Relaxed structures: NaGaO2

The outermost plane of Na on both faces of a (010) film of NaGaO2 was replaced by K, Cu or Ag. The film has 16 atoms in its cell. They relaxed, at the in-plane lattice that an earlier step gave it.

A (010) film of NaGaO2, about 7 Å thick, relaxed in PBEsol:
16
Lattice="5.309 0 0 0 5.5326 0 0 0 18.9323" pbc="T T F"
O 3.054 2.143 6.487
Na 0.007 2.354 6.569
O 0.777 0.165 7.075
Ga 2.522 0.62 7.122
Na 2.672 3.193 8.445
O 3.425 5.248 8.406
Ga 5.267 5.104 8.62
O 0.381 3.303 8.788
O 0.381 0.536 10.145
Ga 5.267 2.338 10.313
Na 2.672 0.427 10.487
O 3.425 2.482 10.527
Ga 2.522 3.387 11.81
O 0.777 2.931 11.857
O 3.054 4.91 12.446
Na 0.007 5.12 12.363

A (010) film of NaGaO2, about 7 Å thick, relaxed in r2SCAN:
16
Lattice="5.309 0 0 0 5.5326 0 0 0 18.9323" pbc="T T F"
O 3.057 2.142 6.51
Na 0.012 2.358 6.579
O 0.781 0.168 7.094
Ga 2.521 0.618 7.128
O 3.427 5.249 8.404
Na 2.669 3.197 8.453
Ga 5.262 5.097 8.622
O 0.377 3.303 8.796
O 0.377 0.536 10.136
Ga 5.262 2.33 10.31
Na 2.669 0.43 10.479
O 3.427 2.483 10.528
O 0.781 2.934 11.839
Ga 2.521 3.385 11.804
O 3.057 4.908 12.422
Na 0.012 5.124 12.353

A (010) film of NaGaO2, about 7 Å thick, with K for the outermost Na, relaxed in PBEsol:
16
Lattice="5.309 0 0 0 5.5326 0 0 0 18.9586" pbc="T T F"
K 0.155 2.684 6.194
O 2.897 2.121 6.444
O 0.78 5.48 6.973
Ga 2.473 0.568 7.096
O 3.425 5.229 8.367
Na 2.69 3.146 8.477
Ga 5.27 5.103 8.594
O 0.414 3.332 8.892
O 0.414 0.566 10.066
Ga 5.27 2.336 10.365
Na 2.69 0.379 10.482
O 3.425 2.462 10.592
Ga 2.473 3.334 11.863
O 0.78 2.714 11.986
O 2.897 4.887 12.515
K 0.155 5.451 12.765

A (010) film of NaGaO2, about 7 Å thick, with K for the outermost Na, relaxed in r2SCAN:
16
Lattice="5.309 0 0 0 5.5326 0 0 0 18.9586" pbc="T T F"
K 0.158 2.701 6.18
O 2.895 2.117 6.464
O 0.786 5.475 6.986
Ga 2.471 0.564 7.103
O 3.428 5.228 8.364
Na 2.687 3.147 8.484
Ga 5.266 5.094 8.595
O 0.414 3.335 8.907
O 0.414 0.569 10.051
Ga 5.266 2.328 10.364
Na 2.687 0.381 10.475
O 3.428 2.462 10.595
Ga 2.471 3.331 11.856
O 0.786 2.709 11.973
O 2.895 4.884 12.495
K 0.158 5.468 12.779

A (010) film of NaGaO2, about 7 Å thick, with Cu for the outermost Na, relaxed in PBEsol:
16
Lattice="5.309 0 0 0 5.5326 0 0 0 18.9586" pbc="T T F"
O 3.234 2.233 6.415
Cu 4.872 1.473 6.503
O 0.849 0.265 7.018
Ga 2.594 0.707 7.086
Na 2.681 3.287 8.382
O 3.413 5.363 8.453
Ga 5.275 5.26 8.643
O 0.496 3.543 8.919
O 0.496 0.776 10.04
Ga 5.275 2.494 10.316
O 3.413 2.596 10.506
Na 2.681 0.521 10.576
O 0.849 3.032 11.94
Ga 2.594 3.473 11.873
Cu 4.872 4.239 12.456
O 3.234 4.999 12.543

A (010) film of NaGaO2, about 7 Å thick, with Cu for the outermost Na, relaxed in r2SCAN:
16
Lattice="5.309 0 0 0 5.5326 0 0 0 18.9586" pbc="T T F"
O 3.218 2.236 6.441
Cu 4.873 1.491 6.496
O 0.85 0.276 7.042
Ga 2.592 0.704 7.091
Na 2.683 3.29 8.395
O 3.425 5.364 8.445
Ga 5.279 5.24 8.643
O 0.493 3.528 8.924
O 0.493 0.762 10.034
Ga 5.279 2.474 10.316
O 3.425 2.598 10.513
Na 2.683 0.524 10.564
O 0.85 3.043 11.916
Ga 2.592 3.471 11.867
Cu 4.873 4.257 12.463
O 3.218 5.002 12.517

A (010) film of NaGaO2, about 7 Å thick, with Ag for the outermost Na, relaxed in PBEsol:
16
Lattice="5.309 0 0 0 5.5326 0 0 0 18.9586" pbc="T T F"
O 3.048 2.171 6.489
Ag 5.193 2.272 6.908
O 0.816 0.066 6.997
Ga 2.528 0.611 7.072
O 3.435 5.272 8.385
Na 2.669 3.209 8.462
Ga 5.27 5.142 8.568
O 0.454 3.388 8.916
O 0.454 0.622 10.043
Ga 5.27 2.375 10.391
Na 2.669 0.443 10.496
O 3.435 2.506 10.573
Ga 2.528 3.377 11.887
O 0.816 2.832 11.961
Ag 5.193 5.038 12.051
O 3.048 4.937 12.47

A (010) film of NaGaO2, about 7 Å thick, with Ag for the outermost Na, relaxed in r2SCAN:
16
Lattice="5.309 0 0 0 5.5326 0 0 0 18.9586" pbc="T T F"
O 3.017 2.169 6.514
Ag 5.231 2.33 6.763
O 0.815 0.063 7.019
Ga 2.523 0.6 7.081
O 3.443 5.269 8.378
Na 2.671 3.206 8.477
Ga 5.272 5.122 8.578
O 0.44 3.372 8.916
O 0.44 0.606 10.043
Ga 5.272 2.355 10.381
Na 2.671 0.44 10.481
O 3.443 2.502 10.581
O 0.815 2.829 11.94
Ga 2.523 3.366 11.878
Ag 5.231 5.096 12.195
O 3.017 4.935 12.444
